Relaxed structures: Sc3InAl4N8

One point defect at a time was put into Sc3InAl4N8: N vacancy (site 2 of 8); Al vacancy (site 3 of 4). The perfect cell has 48 atoms. Its lattice was held, and the atoms relaxed.

Sc3InAl4N8 (Pm), relaxed in HSE06:
{"group": "Pm", "cell": {"a": 7.739, "b": 3.297, "c": 7.777, "beta": 96.73}, "sites": [["Al", "1a", 0.0884, 0, 0.4113], ["Al", "1a", 0.164, 0, 0.8258], ["Al", "1a", 0.5804, 0, 0.9261], ["Al", "1b", 0.9149, 0.5, 0.0786], ["In", "1a", 0.6803, 0, 0.3325], ["N", "1a", 0.3865, 0, 0.7528], ["N", "1a", 0.47, 0, 0.1276], ["N", "1a", 0.9171, 0, 0.2101], ["N", "1a", 0.998, 0, 0.627], ["N", "1b", 0.1113, 0.5, 0.9463], ["N", "1b", 0.2149, 0.5, 0.3921], ["N", "1b", 0.6478, 0.5, 0.4942], ["N", "1b", 0.7124, 0.5, 0.9108], ["Sc", "1b", 0.3212, 0.5, 0.1571], ["Sc", "1b", 0.4162, 0.5, 0.6], ["Sc", "1b", 0.8566, 0.5, 0.6876]]}

A neutral N vacancy (site 2 of 8) in Sc3InAl4N8 (Pm), 48-atom cell, spin-polarized, relaxed in HSE06:
47
Lattice="-0.7532 0 7.702 7.7751 0 -0.1557 0 9.8907 0" pbc="T T T"
Al 3.087 0 0.592
Al 3.136 3.288 0.606
Al 3.136 6.602 0.606
N 7.277 1.676 0.727
N 7.27 4.945 0.706
N 7.277 8.214 0.727
Al 6.368 0 1.102
Al 6.295 3.304 1.136
Al 6.295 6.586 1.136
N 2.902 1.641 1.592
N 2.89 4.945 1.578
N 2.902 8.25 1.592
Sc 0.983 4.945 2.445
Sc 0.989 1.65 2.463
Sc 0.989 8.241 2.463
N 5.583 0 2.815
N 5.559 3.304 2.858
N 5.559 6.587 2.858
Sc 4.369 1.642 3.117
Sc 4.344 4.945 3.11
Sc 4.369 8.249 3.117
N 0.649 0 3.622
N 0.645 3.299 3.605
N 0.645 6.591 3.605
Al 6.76 0 4.331
Al 6.76 3.306 4.324
Al 6.76 6.585 4.324
N 3.37 1.631 4.923
N 3.353 4.945 4.915
N 3.37 8.26 4.923
In 2.067 0 5.237
In 2.085 3.287 5.193
In 2.085 6.604 5.193
N 6.518 1.665 5.33
N 6.545 4.945 5.345
N 6.518 8.226 5.33
Sc 4.699 1.584 6.515
Sc 4.705 4.945 6.488
Sc 4.699 8.306 6.515
N 0.862 0 7.041
Al -0.114 1.656 7.024
N 0.938 3.29 7.027
Al -0.077 4.945 7.031
N 0.938 6.601 7.027
Al -0.114 8.235 7.024
N 4.133 3.271 7.58
N 4.133 6.619 7.58

A neutral N vacancy (site 2 of 8) in Sc3InAl4N8 (Pm), 48-atom cell, spin-polarized, relaxed in PBEsol:
47
Lattice="-0.7667 0 7.6995 7.7702 0 -0.1697 0 9.887 0" pbc="T T T"
Al 3.102 0 0.584
Al 3.139 3.287 0.602
Al 3.139 6.6 0.602
N 7.278 1.674 0.717
N 7.274 4.943 0.697
N 7.278 8.213 0.717
Al 6.364 0 1.097
Al 6.3 3.304 1.128
Al 6.3 6.583 1.128
N 2.905 1.64 1.587
N 2.886 4.943 1.572
N 2.905 8.247 1.587
Sc 0.984 4.943 2.442
Sc 0.992 1.646 2.458
Sc 0.992 8.241 2.458
N 5.565 0 2.805
N 5.536 3.304 2.843
N 5.536 6.583 2.843
Sc 4.358 1.641 3.111
Sc 4.329 4.943 3.101
Sc 4.358 8.246 3.111
N 0.639 0 3.618
N 0.625 3.296 3.591
N 0.625 6.591 3.591
Al 6.741 0 4.321
Al 6.735 3.304 4.313
Al 6.735 6.583 4.313
N 3.365 1.634 4.914
N 3.343 4.943 4.903
N 3.365 8.253 4.914
In 2.063 0 5.236
In 2.069 3.285 5.18
In 2.069 6.602 5.18
N 6.489 1.662 5.319
N 6.522 4.943 5.332
N 6.489 8.225 5.319
Sc 4.682 1.588 6.507
Sc 4.692 4.943 6.471
Sc 4.682 8.299 6.507
N 0.85 0 7.037
Al -0.126 1.655 7.022
N 0.925 3.288 7.019
Al -0.086 4.943 7.029
N 0.925 6.599 7.019
Al -0.126 8.232 7.022
N 4.122 3.272 7.56
N 4.122 6.615 7.56

A neutral N vacancy (site 2 of 8) in Sc3InAl4N8 (Pm), 48-atom cell, spin-polarized, relaxed in r2SCAN:
47
Lattice="-0.7491 0 7.7176 7.7929 0 -0.1501 0 9.8887 0" pbc="T T T"
Al 3.087 0 0.588
Al 3.14 3.289 0.608
Al 3.14 6.6 0.608
N 7.296 1.677 0.736
N 7.286 4.944 0.71
N 7.296 8.211 0.736
Al 6.391 0 1.112
Al 6.311 3.304 1.14
Al 6.311 6.585 1.14
N 2.916 1.639 1.589
N 2.899 4.944 1.581
N 2.916 8.25 1.589
Sc 0.986 4.944 2.448
Sc 0.999 1.648 2.47
Sc 0.999 8.241 2.47
N 5.611 0 2.828
N 5.58 3.304 2.866
N 5.58 6.584 2.866
Sc 4.383 1.64 3.119
Sc 4.355 4.944 3.117
Sc 4.383 8.248 3.119
N 0.659 0 3.641
N 0.644 3.298 3.615
N 0.644 6.59 3.615
Al 6.781 0 4.346
Al 6.773 3.303 4.338
Al 6.773 6.586 4.338
N 3.388 1.635 4.929
N 3.368 4.944 4.928
N 3.388 8.254 4.929
In 2.089 3.287 5.204
In 2.089 6.602 5.204
In 2.084 0 5.264
N 6.538 1.662 5.349
N 6.538 8.227 5.349
N 6.568 4.944 5.36
Sc 4.706 1.582 6.535
Sc 4.721 4.944 6.502
Sc 4.706 8.307 6.535
Al -0.115 1.658 7.04
N 0.942 3.29 7.049
Al -0.076 4.944 7.045
N 0.942 6.599 7.049
Al -0.115 8.23 7.04
N 0.855 0 7.066
N 4.146 3.271 7.603
N 4.146 6.618 7.603

A neutral Al vacancy (site 3 of 4) in Sc3InAl4N8 (Pm), 48-atom cell, spin-polarized, relaxed in HSE06:
47
Lattice="-0.7532 0 7.702 7.7751 0 -0.1557 0 9.8907 0" pbc="T T T"
Al 3.052 0 0.643
N 7.366 1.921 0.617
Al 3.107 3.301 0.618
Al 3.107 6.59 0.618
N 7.366 7.97 0.617
N 7.269 4.945 0.705
Al 6.258 3.363 1.141
Al 6.258 6.528 1.141
N 2.833 1.652 1.603
N 2.868 4.945 1.603
N 2.833 8.238 1.603
Sc 0.907 1.638 2.441
Sc 0.907 8.253 2.441
Sc 0.968 4.945 2.45
N 5.561 3.311 2.867
N 5.561 6.58 2.867
N 5.496 0 3.062
Sc 4.331 1.679 3.092
Sc 4.337 4.945 3.119
Sc 4.331 8.212 3.092
N 0.676 0 3.64
N 0.64 3.294 3.604
N 0.64 6.597 3.604
Al 6.767 3.301 4.331
Al 6.767 6.59 4.331
Al 6.826 0 4.391
N 3.421 1.669 4.938
N 3.351 4.945 4.907
N 3.421 8.221 4.938
In 2.157 0 5.202
In 2.092 3.285 5.17
In 2.092 6.605 5.17
N 6.58 1.657 5.342
N 6.534 4.945 5.348
N 6.58 8.234 5.342
Sc 4.682 4.945 6.485
Sc 4.774 1.668 6.552
Sc 4.774 8.223 6.552
N 0.927 0 7.013
Al -0.03 1.671 6.982
N 0.962 3.317 7.004
Al -0.084 4.945 7.025
N 0.962 6.574 7.004
Al -0.03 8.22 6.982
N 3.943 0 7.438
N 4.094 3.313 7.603
N 4.094 6.578 7.603

A neutral Al vacancy (site 3 of 4) in Sc3InAl4N8 (Pm), 48-atom cell, spin-polarized, relaxed in PBEsol:
47
Lattice="-0.7667 0 7.6995 7.7702 0 -0.1697 0 9.887 0" pbc="T T T"
Al 3.053 0 0.644
N 7.358 1.919 0.601
Al 3.108 3.296 0.622
Al 3.108 6.591 0.622
N 7.358 7.968 0.601
N 7.273 4.943 0.694
Al 6.265 3.357 1.134
Al 6.265 6.53 1.134
N 2.825 1.653 1.608
N 2.861 4.943 1.6
N 2.825 8.234 1.608
Sc 0.89 1.632 2.423
Sc 0.967 4.943 2.447
Sc 0.89 8.255 2.423
N 5.539 3.312 2.854
N 5.539 6.575 2.854
N 5.497 0 3.017
Sc 4.336 1.661 3.087
Sc 4.322 4.943 3.112
Sc 4.336 8.226 3.087
N 0.683 0 3.645
N 0.622 3.29 3.59
N 0.622 6.597 3.59
Al 6.743 3.301 4.32
Al 6.743 6.586 4.32
Al 6.803 0 4.363
N 3.43 1.677 4.936
N 3.336 4.943 4.9
N 3.43 8.21 4.936
In 2.17 0 5.221
In 2.08 3.276 5.154
In 2.08 6.611 5.154
N 6.558 1.656 5.32
N 6.508 4.943 5.335
N 6.558 8.231 5.32
Sc 4.666 4.943 6.476
Sc 4.775 1.663 6.562
Sc 4.775 8.224 6.562
N 0.905 0 7.012
Al -0.047 1.67 6.986
N 0.952 3.317 6.993
Al -0.096 4.943 7.023
N 0.952 6.57 6.993
Al -0.047 8.217 6.986
N 3.896 0 7.383
N 4.078 3.313 7.589
N 4.078 6.574 7.589

A neutral Al vacancy (site 3 of 4) in Sc3InAl4N8 (Pm), 48-atom cell, spin-polarized, relaxed in r2SCAN:
47
Lattice="-0.7491 0 7.7176 7.7929 0 -0.1501 0 9.8887 0" pbc="T T T"
N 4.855 3.312 -0.089
N 4.855 6.577 -0.089
Al 3.054 0 0.647
N 7.383 1.926 0.621
Al 3.112 3.299 0.625
Al 3.112 6.59 0.625
N 7.383 7.963 0.621
N 7.283 4.944 0.708
Al 6.275 3.36 1.146
Al 6.275 6.529 1.146
N 2.842 1.652 1.609
N 2.877 4.944 1.608
N 2.842 8.237 1.609
Sc 0.906 1.636 2.44
Sc 0.906 8.252 2.44
Sc 0.971 4.944 2.453
N 5.583 3.311 2.877
N 5.583 6.578 2.877
N 5.523 0 3.065
Sc 4.349 1.673 3.097
Sc 4.349 4.944 3.127
Sc 4.349 8.216 3.097
N 0.642 3.293 3.614
N 0.642 6.595 3.614
N 0.683 0 3.654
Al 6.782 3.3 4.344
Al 6.782 6.589 4.344
Al 6.841 0 4.401
N 3.366 4.944 4.923
N 3.443 1.671 4.951
N 3.443 8.218 4.951
In 2.171 0 5.224
In 2.099 3.282 5.181
In 2.099 6.607 5.181
N 6.605 1.657 5.356
N 6.558 4.944 5.363
N 6.605 8.232 5.356
Sc 4.698 4.944 6.504
Sc 4.794 1.666 6.574
Sc 4.794 8.222 6.574
N 0.927 0 7.038
Al -0.031 1.67 6.999
N 0.968 3.317 7.026
Al -0.083 4.944 7.039
N 0.968 6.572 7.026
Al -0.031 8.219 6.999
N 3.938 0 7.441
